Crystal record: Mg3Rh4Zn (P4/mmm)

This crystal was built from Mg3Rh4Al (P4/mmm) by replacing Al by Zn.

Method
Our DFT code relaxed the cell in r2SCAN, with our DFT code's soft PAW datasets, plane waves to 500 eV, Gaussian smearing of 0.1 eV. A copy was also relaxed with the hybrid HSE06 (our DFT code), PBEsol (our DFT code) and the machine-learned potential PET-OMAD-S.

Computing times, on virtual CPUs of a shared AMD EPYC server
Method | k-points | One run
r2SCAN (our DFT code) | 12×12×3 | 48 s on 1 CPU
r2SCAN (VASP) | 12×12×3 | not given
PBEsol (our DFT code) | 12×12×3 | 28 s on 1 CPU
MVS (VASP) | 12×12×3 | not given
r2SCAN+D3(BJ)-ATM+SOC (our DFT code) | 12×12×3 | 64 s on 2 CPUs
HSE06 (our DFT code) | 10×10×3 | 62 s on 6 CPUs
PET-OMAD-S | n/a | under 1 s on 1 CPU
One run is the wall time to compute the 8-atom cell from scratch, at fixed geometry with those k-points, plus any analysis of its bands, orbitals and charges, which differs between methods.

HSE06 tends to make a metal's bands too wide and its moments too large, so a GGA is often nearer to measurement. The density of states is a broadened average over interpolated bands, and can be 20% or more from the value at the Fermi level itself.

Structure
The crystal is tetragonal (P4/mmm). Its primitive cell in extended XYZ format, in Å:
8
Lattice="3.0671 0 0 0 3.0671 0 0 0 12.2301" pbc="T T T"
Mg 0 0 0
Mg 0 0 3.121
Mg 0 0 9.109
Zn 0 0 6.115
Rh 1.534 1.534 1.557
Rh 1.534 1.534 10.674
Rh 1.534 1.534 4.691
Rh 1.534 1.534 7.539

Stability
At 0 K, PBEsol finds no imaginary vibration at the zone centre.

Properties
Property | Method and value
Formation energy (eV/atom) | r2SCAN gives −0.459, HSE06 gives −0.596, PBEsol gives −0.380, PET-OMAD-S gives −0.388
Volume per atom (Å³) | r2SCAN gives 14.38, HSE06 gives 14.35, PBEsol gives 14.26, PET-OMAD-S gives 14.23
Bulk modulus (GPa) | PBEsol gives 140, PET-OMAD-S gives 133
Density of states at E_F (states/eV per atom) | r2SCAN gives 0.54, HSE06 gives 0.35, PBEsol gives 0.71
Shear modulus (GPa) | PBEsol gives 66, PET-OMAD-S gives 67
Debye temperature from elasticity (K) | PBEsol gives 394, PET-OMAD-S gives 397

It has no band gap in r2SCAN, and the states at the Fermi level are mainly Rh d. It has none in HSE06 either.